Relaxed structures: TbIr2Ge2

The outermost plane of Ir on both faces of a (100) film of TbIr2Ge2 was replaced by Rh, Pt or Au. The film has 20 atoms in its cell. They relaxed, at the in-plane lattice that an earlier step gave it.

A (100) film of TbIr2Ge2, about 8 Å thick, spin-polarized, relaxed in PBEsol:
20
Lattice="4.171 0 0 0 10.0585 0 0 0 19.2565" pbc="T T F"
Ge 0 1.136 6.347
Ge 2.085 4.923 6.287
Ir 0 3.61 6.401
Tb 0 7.576 6.821
Ir 2.085 10.055 6.791
Tb 2.085 2.5 8.382
Ge 0 4.873 8.511
Ir 2.085 6.208 8.483
Ir 0 9.942 8.631
Ge 2.085 8.614 8.753
Ge 0 1.444 10.504
Ir 2.085 0.117 10.626
Ge 2.085 5.185 10.746
Ir 0 3.85 10.774
Tb 0 7.558 10.875
Tb 2.085 2.483 12.436
Ir 0 0.004 12.465
Ir 2.085 6.449 12.856
Ge 2.085 8.923 12.909
Ge 0 5.135 12.97

A (100) film of TbIr2Ge2, about 8 Å thick, with Rh for the outermost Ir, spin-polarized, relaxed in PBEsol:
20
Lattice="4.171 0 0 0 10.0585 0 0 0 19.6831" pbc="T T F"
Ge 2.085 4.931 6.527
Ge 0 1.146 6.577
Rh 0 3.625 6.569
Ir 2.085 0.007 7.006
Tb 0 7.562 7.049
Tb 2.085 2.495 8.613
Ge 0 4.842 8.689
Ir 2.085 6.207 8.715
Ir 0 9.939 8.847
Ge 2.085 8.616 8.962
Ge 0 1.443 10.721
Ir 2.085 0.12 10.836
Ir 0 3.851 10.968
Ge 2.085 5.217 10.994
Tb 0 7.564 11.07
Tb 2.085 2.496 12.634
Ir 0 10.051 12.677
Rh 2.085 6.433 13.115
Ge 2.085 8.913 13.106
Ge 0 5.127 13.156

A (100) film of TbIr2Ge2, about 8 Å thick, with Pt for the outermost Ir, spin-polarized, relaxed in PBEsol:
20
Lattice="4.171 0 0 0 10.0585 0 0 0 19.6831" pbc="T T F"
Ge 0 1.01 6.483
Ge 2.085 4.97 6.494
Pt 0 3.542 6.627
Tb 0 7.633 6.995
Ir 2.085 9.985 6.989
Tb 2.085 2.425 8.577
Ge 0 4.9 8.738
Ir 2.085 6.2 8.697
Ir 0 9.933 8.847
Ge 2.085 8.599 8.986
Ge 0 1.46 10.697
Ir 2.085 0.125 10.836
Ge 2.085 5.158 10.945
Ir 0 3.858 10.986
Tb 0 7.634 11.106
Ir 0 0.073 12.694
Tb 2.085 2.425 12.688
Pt 2.085 6.516 13.056
Ge 0 5.088 13.19
Ge 2.085 9.049 13.2
